Relaxed structures: Ti2HfCN2

One point defect at a time was put into Ti2HfCN2: C vacancy; Hf vacancy. The perfect cell has 24 atoms. Its lattice was held, and the atoms relaxed.

Ti2HfCN2 (P-3m1), relaxed in optB88-vdW (CP2K):
{"group": "P-3m1", "cell": {"a": 3.123, "c": 7.5}, "sites": [["C", "1b", 0, 0, 0.5], ["Hf", "1a", 0, 0, 0], ["N", "2d", "1/3", "2/3", 0.8342], ["Ti", "2d", "1/3", "2/3", 0.346]]}

A neutral C vacancy in Ti2HfCN2 (P-3m1), 24-atom cell, relaxed in r2SCAN (VASP):
{"group": "P-3m1", "cell": {"a": 6.231, "c": 7.512}, "sites": [["C", "3f", 0, 0.5, 0.5], ["Hf", "1a", 0, 0, 0], ["Hf", "3e", 0, 0.5, 0], ["N", "2d", "1/3", "2/3", 0.8264], ["N", "6i", 0.1654, 0.3309, 0.1692], ["Ti", "2d", "1/3", "2/3", 0.3463], ["Ti", "6i", 0.1736, 0.3473, 0.6635]]}

A neutral C vacancy in Ti2HfCN2 (P-3m1), 24-atom cell, relaxed in PBEsol (VASP):
{"group": "P-3m1", "cell": {"a": 6.178, "c": 7.458}, "sites": [["C", "3f", 0, 0.5, 0.5], ["Hf", "1a", 0, 0, 0], ["Hf", "3e", 0, 0.5, 0], ["N", "2d", "1/3", "2/3", 0.8242], ["N", "6i", 0.1652, 0.3305, 0.1725], ["Ti", "2d", "1/3", "2/3", 0.3453], ["Ti", "6i", 0.1738, 0.3476, 0.6646]]}

A neutral C vacancy in Ti2HfCN2 (P-3m1), 24-atom cell, relaxed in optB88-vdW (CP2K):
{"group": "P-3m1", "cell": {"a": 6.245, "c": 7.5}, "sites": [["C", "3f", 0, 0.5, 0.5], ["Hf", "1a", 0, 0, 0], ["Hf", "3e", 0, 0.5, 0], ["N", "2d", "1/3", "2/3", 0.8266], ["N", "6i", 0.1653, 0.3307, 0.1688], ["Ti", "2d", "1/3", "2/3", 0.3464], ["Ti", "6i", 0.1736, 0.3472, 0.6628]]}

A neutral Hf vacancy in Ti2HfCN2 (P-3m1), 24-atom cell, relaxed in r2SCAN (VASP):
{"group": "P-3m1", "cell": {"a": 6.231, "c": 7.512}, "sites": [["C", "1b", 0, 0, 0.5], ["C", "3f", 0, 0.5, 0.5], ["Hf", "3e", 0, 0.5, 0], ["N", "2d", "1/3", "2/3", 0.8347], ["N", "6i", 0.174, 0.3479, 0.1768], ["Ti", "2d", "1/3", "2/3", 0.3452], ["Ti", "6i", 0.1617, 0.3234, 0.6639]]}

A neutral Hf vacancy in Ti2HfCN2 (P-3m1), 24-atom cell, relaxed in PBEsol (VASP):
{"group": "P-3m1", "cell": {"a": 6.178, "c": 7.458}, "sites": [["C", "1b", 0, 0, 0.5], ["C", "3f", 0, 0.5, 0.5], ["Hf", "3e", 0, 0.5, 0], ["N", "2d", "1/3", "2/3", 0.8321], ["N", "6i", 0.1727, 0.3454, 0.1774], ["Ti", "2d", "1/3", "2/3", 0.3454], ["Ti", "6i", 0.1621, 0.3241, 0.6643]]}

A neutral Hf vacancy in Ti2HfCN2 (P-3m1), 24-atom cell, relaxed in optB88-vdW (CP2K):
{"group": "P-3m1", "cell": {"a": 6.245, "c": 7.5}, "sites": [["C", "1b", 0, 0, 0.5], ["C", "3f", 0, 0.5, 0.5], ["Hf", "3e", 0, 0.5, 0], ["N", "2d", "1/3", "2/3", 0.8349], ["N", "6i", 0.1739, 0.3478, 0.1765], ["Ti", "2d", "1/3", "2/3", 0.3464], ["Ti", "6i", 0.1614, 0.3228, 0.6642]]}
